Relaxed structures: ZrTi2Pd3Zn6

In ZrTi2Pd3Zn6, every Ti atom was replaced by Nb, Hf or Ta. Each began in the structure of ZrTi2Pd3Zn6, and the atoms and the lattice relaxed within its symmetry.

ZrTi2Pd3Zn6 (Imm2), relaxed in r2SCAN+rVV10:
{"group": "Imm2", "cell": {"a": 4.368, "b": 13.092, "c": 6.231}, "sites": [["Pd", "2b", 0, 0.5, 0.2316], ["Pd", "4d", 0, 0.1722, 0.2594], ["Ti", "4d", 0, 0.3317, 0.0003], ["Zn", "2a", 0, 0, 0.4981], ["Zn", "2b", 0, 0.5, 0.7714], ["Zn", "4d", 0, 0.1726, 0.7386], ["Zn", "4d", 0, 0.3384, 0.5012], ["Zr", "2a", 0, 0, 0.9998]]}

ZrTi2Pd3Zn6 (Imm2), relaxed in HISS:
{"group": "Imm2", "cell": {"a": 4.397, "b": 13.174, "c": 6.248}, "sites": [["Pd", "2b", 0, 0.5, 0.7689], ["Pd", "4d", 0, 0.1724, 0.7404], ["Ti", "4d", 0, 0.332, 0.9996], ["Zn", "2a", 0, 0, 0.5015], ["Zn", "2b", 0, 0.5, 0.2281], ["Zn", "4d", 0, 0.1731, 0.2616], ["Zn", "4d", 0, 0.3388, 0.499], ["Zr", "2a", 0, 0, 0.0004]]}

ZrNb2Pd3Zn6 (Imm2), relaxed in PBEsol:
{"group": "Imm2", "cell": {"a": 4.411, "b": 13.232, "c": 6.219}, "sites": [["Nb", "4d", 0, 0.3331, 0.9999], ["Pd", "2b", 0, 0.5, 0.2382], ["Pd", "4d", 0, 0.1702, 0.2558], ["Zn", "2a", 0, 0, 0.4987], ["Zn", "2b", 0, 0.5, 0.7615], ["Zn", "4d", 0, 0.1705, 0.744], ["Zn", "4d", 0, 0.3366, 0.501], ["Zr", "2a", 0, 0, 0.0002]]}

ZrNb2Pd3Zn6 (Imm2), relaxed in r2SCAN+rVV10:
{"group": "Imm2", "cell": {"a": 4.423, "b": 13.265, "c": 6.233}, "sites": [["Nb", "4d", 0, 0.3329, 0.9997], ["Pd", "2b", 0, 0.5, 0.2377], ["Pd", "4d", 0, 0.1701, 0.2561], ["Zn", "2a", 0, 0, 0.4989], ["Zn", "2b", 0, 0.5, 0.7624], ["Zn", "4d", 0, 0.1704, 0.7435], ["Zn", "4d", 0, 0.3367, 0.501], ["Zr", "2a", 0, 0, 0.0003]]}

ZrNb2Pd3Zn6 (Imm2), relaxed in HSE06:
{"group": "Imm2", "cell": {"a": 4.449, "b": 13.344, "c": 6.284}, "sites": [["Nb", "4d", 0, 0.333, 0.0002], ["Pd", "2b", 0, 0.5, 0.7631], ["Pd", "4d", 0, 0.17, 0.7434], ["Zn", "2a", 0, 0, 0.5006], ["Zn", "2b", 0, 0.5, 0.2368], ["Zn", "4d", 0, 0.1707, 0.2569], ["Zn", "4d", 0, 0.3368, 0.4993], ["Zr", "2a", 0, 0, 0.9998]]}

ZrNb2Pd3Zn6 (Imm2), relaxed in HISS:
{"group": "Imm2", "cell": {"a": 4.438, "b": 13.305, "c": 6.268}, "sites": [["Nb", "4d", 0, 0.3327, 0.0004], ["Pd", "2b", 0, 0.5, 0.7637], ["Pd", "4d", 0, 0.17, 0.743], ["Zn", "2a", 0, 0, 0.5006], ["Zn", "2b", 0, 0.5, 0.236], ["Zn", "4d", 0, 0.1705, 0.2574], ["Zn", "4d", 0, 0.337, 0.4992], ["Zr", "2a", 0, 0, 0.9995]]}

Hf2ZrPd3Zn6 (Imm2), relaxed in PBEsol:
{"group": "Imm2", "cell": {"a": 4.445, "b": 13.345, "c": 6.31}, "sites": [["Hf", "4d", 0, 0.3331, 0.0002], ["Pd", "2b", 0, 0.5, 0.7546], ["Pd", "4d", 0, 0.1681, 0.7478], ["Zn", "2a", 0, 0, 0.5008], ["Zn", "2b", 0, 0.5, 0.2467], ["Zn", "4d", 0, 0.1673, 0.2514], ["Zn", "4d", 0, 0.3343, 0.4999], ["Zr", "2a", 0, 0, 0.9996]]}

Hf2ZrPd3Zn6 (Imm2), relaxed in r2SCAN+rVV10:
{"group": "Imm2", "cell": {"a": 4.453, "b": 13.369, "c": 6.322}, "sites": [["Hf", "4d", 0, 0.3331, 0.0002], ["Pd", "2b", 0, 0.5, 0.7552], ["Pd", "4d", 0, 0.1683, 0.7474], ["Zn", "2a", 0, 0, 0.5008], ["Zn", "2b", 0, 0.5, 0.246], ["Zn", "4d", 0, 0.1675, 0.2517], ["Zn", "4d", 0, 0.3342, 0.4999], ["Zr", "2a", 0, 0, 0.9997]]}

Hf2ZrPd3Zn6 (Imm2), relaxed in HSE06:
{"group": "Imm2", "cell": {"a": 4.492, "b": 13.486, "c": 6.396}, "sites": [["Hf", "4d", 0, 0.3332, 0.0002], ["Pd", "2b", 0, 0.5, 0.7538], ["Pd", "4d", 0, 0.1679, 0.7482], ["Zn", "2a", 0, 0, 0.5007], ["Zn", "2b", 0, 0.5, 0.2481], ["Zn", "4d", 0, 0.1669, 0.2506], ["Zn", "4d", 0, 0.3339, 0.5], ["Zr", "2a", 0, 0, 0.9995]]}

Hf2ZrPd3Zn6 (Imm2), relaxed in HISS:
{"group": "Imm2", "cell": {"a": 4.482, "b": 13.455, "c": 6.378}, "sites": [["Hf", "4d", 0, 0.3332, 0.9998], ["Pd", "2b", 0, 0.5, 0.2461], ["Pd", "4d", 0, 0.168, 0.252], ["Zn", "2a", 0, 0, 0.4993], ["Zn", "2b", 0, 0.5, 0.7521], ["Zn", "4d", 0, 0.167, 0.7492], ["Zn", "4d", 0, 0.3339, 0.5001], ["Zr", "2a", 0, 0, 0.0005]]}

ZrTa2Pd3Zn6 (Imm2), relaxed in PBEsol:
{"group": "Imm2", "cell": {"a": 4.411, "b": 13.233, "c": 6.21}, "sites": [["Pd", "2b", 0, 0.5, 0.7655], ["Pd", "4d", 0, 0.1721, 0.7422], ["Ta", "4d", 0, 0.3331, 0.0003], ["Zn", "2a", 0, 0, 0.5025], ["Zn", "2b", 0, 0.5, 0.2384], ["Zn", "4d", 0, 0.1707, 0.2564], ["Zn", "4d", 0, 0.3377, 0.498], ["Zr", "2a", 0, 0, 0.9997]]}

ZrTa2Pd3Zn6 (Imm2), relaxed in r2SCAN+rVV10:
{"group": "Imm2", "cell": {"a": 4.419, "b": 13.252, "c": 6.224}, "sites": [["Pd", "2b", 0, 0.5, 0.2339], ["Pd", "4d", 0, 0.1721, 0.2581], ["Ta", "4d", 0, 0.333, 0.9996], ["Zn", "2a", 0, 0, 0.4978], ["Zn", "2b", 0, 0.5, 0.7626], ["Zn", "4d", 0, 0.1708, 0.743], ["Zn", "4d", 0, 0.3376, 0.5019], ["Zr", "2a", 0, 0, 0.0004]]}

ZrTa2Pd3Zn6 (Imm2), relaxed in HSE06:
{"group": "Imm2", "cell": {"a": 4.448, "b": 13.34, "c": 6.282}, "sites": [["Pd", "2b", 0, 0.5, 0.2337], ["Pd", "4d", 0, 0.1719, 0.2582], ["Ta", "4d", 0, 0.3331, 0.9997], ["Zn", "2a", 0, 0, 0.4983], ["Zn", "2b", 0, 0.5, 0.7623], ["Zn", "4d", 0, 0.1706, 0.7433], ["Zn", "4d", 0, 0.3374, 0.5016], ["Zr", "2a", 0, 0, 0.0004]]}

ZrTa2Pd3Zn6 (Imm2), relaxed in HISS:
{"group": "Imm2", "cell": {"a": 4.434, "b": 13.296, "c": 6.267}, "sites": [["Pd", "2b", 0, 0.5, 0.2335], ["Pd", "4d", 0, 0.1718, 0.2583], ["Ta", "4d", 0, 0.333, 0.9995], ["Zn", "2a", 0, 0, 0.4984], ["Zn", "2b", 0, 0.5, 0.7629], ["Zn", "4d", 0, 0.1706, 0.743], ["Zn", "4d", 0, 0.3373, 0.5016], ["Zr", "2a", 0, 0, 0.0006]]}
